Crystal record: CuBi2O6 (C2)

CuBi2O6 was derived from ZnV2O6 (C2) by replacing V by Bi, then replacing Zn by Cu.

We optimised the atoms and lattice with plane-wave r2SCAN in VASP, keeping the symmetry. We then ran BEEF-vdW (VASP) on the result. For comparison we relaxed it with PBEsol (VASP) and the machine-learned potential MACE-MPA-0.

Computing times, on virtual CPUs of a shared Intel Xeon server
Method | k-points | One run
r2SCAN (VASP) | 9×9×6 | not given
r2SCAN (GPAW) | 9×9×6 | 19 min on 8 CPUs
PBEsol (VASP) | 9×9×6 | not given
BEEF-vdW (VASP) | 9×9×6 | not given
HSE06 (VASP) | 5×5×4 | not given
MACE-MPA-0 | n/a | under 1 s on 1 CPU
One run is the wall time to compute the 9-atom cell from scratch, at fixed geometry with those k-points, plus any analysis of its bands, orbitals and charges, which differs between methods.

r2SCAN tends to overstate a metal's moments. BEEF-vdW is a GGA with nonlocal correlation for dispersion forces, fitted with surface chemistry in mind. The density of states is a broadened average over interpolated bands, and can be 20% or more from the value at the Fermi level itself. The spins were started parallel, and another order may lie lower.

data_CuBi2O6
_symmetry_space_group_name_H-M 'C2'
_symmetry_Int_Tables_number 5
_cell_length_a 10.949
_cell_length_b 4.014
_cell_length_c 5.707
_cell_angle_alpha 90
_cell_angle_beta 112.27
_cell_angle_gamma 90
loop_
_atom_site_label
_atom_site_fract_x
_atom_site_fract_y
_atom_site_fract_z
O1 0.0122 0.0047 0.2788
O2 0.1623 0.4221 0.0032
O3 0.3062 0.0113 0.4475
Bi1 0.1714 0.0184 0.669
Cu1 0 0.2948 0

Formation energy (eV/atom): r2SCAN gives −0.777, PBEsol gives −0.748, MACE-MPA-0 gives −0.838
Spin moment per atom (μB): r2SCAN gives 0.13, PBEsol gives 0.10, BEEF-vdW gives 0.00
Volume per atom (Å³): r2SCAN gives 12.90, PBEsol gives 12.99, MACE-MPA-0 gives 13.61
Bulk modulus (GPa): MACE-MPA-0 gives 60
Density of states at E_F (states/eV per atom): r2SCAN gives 0.12, PBEsol gives 0.31, BEEF-vdW gives 0.54

It has no band gap in r2SCAN, and the states at the Fermi level are mainly O p and Cu d.

At 0 K, MACE-MPA-0 finds no imaginary vibration in a supercell of 72 atoms.